Crystal record: ScIrGa (P-6m2)

This crystal was derived from ScPtGa (P-6m2) by replacing Pt by Ir.

We optimised the atoms and lattice with plane-wave r2SCAN in our DFT code, keeping the symmetry. For comparison we relaxed it with the hybrid HSE06 (our DFT code).

Computing times, on virtual CPUs of a shared AMD EPYC server
Method | k-points | One run
r2SCAN (our DFT code) | 10×10×12 | 32 s on 1 CPU
r2SCAN (VASP) | 10×10×12 | not given
mBEEF (VASP) | 10×10×12 | not given
LAK (VASP) | 10×10×12 | not given
HSE06 (our DFT code) | 8×8×10 | 51 s on 2 CPUs
HSEsol+SOC (our DFT code) | 8×8×10 | 2.4 min on 8 CPUs
One run is the wall time to compute the 3-atom cell from scratch, at fixed geometry with those k-points, plus any analysis of its bands, orbitals and charges, which differs between methods.

The plasma energy is the unscreened one, from the bands' slopes on the Fermi surface, which was sampled on a fine grid of its own, and not on the k-mesh. It is not the plasmon's energy, which is shifted by transitions between bands. Among metals that have been measured, Drude fits to optical data mostly come within 10% of such values for simple and noble metals. They are up to about 40% lower for transition metals and their compounds, and lower still for strongly correlated ones. The mean over directions is a root mean square, and can be far from the value in any one direction: here the values in the basal plane and along c differ by a factor of up to 2.3. Spin-orbit coupling can matter with Ir: in tests on metals with 5d elements, it lowered the plasma energy by 5% typically and 17% at most. The product ρλ of resistivity and mean free path follows from the Fermi surface alone, which was sampled on a fine grid of its own, and not on the k-mesh. It assumes one mean free path λ for all electrons, and gives neither ρ nor λ by itself. The smaller it is, the less resistivity a thin film's or wire's surfaces add. As a guide to real films it is rough: among metals that have been measured, fits to resistivity against thickness match it for some, and are larger for most, at times tenfold. The mean over directions is a harmonic one, and can be far from the value in any one direction: here the values in the basal plane and along c differ by a factor of up to 4.1. Spin-orbit coupling can matter with Ir: in tests on W and Pt, it raised ρλ by 10 to 25%. HSE06 tends to make a metal's bands too wide and its moments too large, so a GGA is often nearer to measurement.

The crystal is hexagonal, P-6m2 (No. 187), with a = 4.334 Å, c = 3.079 Å. Its sites are Sc 1a (0, 0, 0); Ga 1f (2/3, 1/3, 1/2); Ir 1d (1/3, 2/3, 1/2).

At 0 K, PBEsol in our DFT code finds an imaginary vibration in a supercell of 192 atoms, which may only come from too few k-points, though HSE06 finds no imaginary vibration at the zone centre.

Method | Formation energy (eV/atom) | Volume per atom (Å³) | Drude plasma energy (mean over directions), in eV | Resistivity times mean free path, ρλ (mean over directions), in 10⁻¹⁶ Ω m²
r2SCAN | −0.877 | 16.70 | 4.96 | 12.5
HSE06 | −0.937 | 16.67 | n/a | n/a

It has no band gap in r2SCAN, and the states at the Fermi level are mainly Sc d and Ir d. It has none in HSE06 or HSEsol+SOC either.

A sample of this composition has been made, with a cell that fits P63/mcm (Heletta et al., 2019).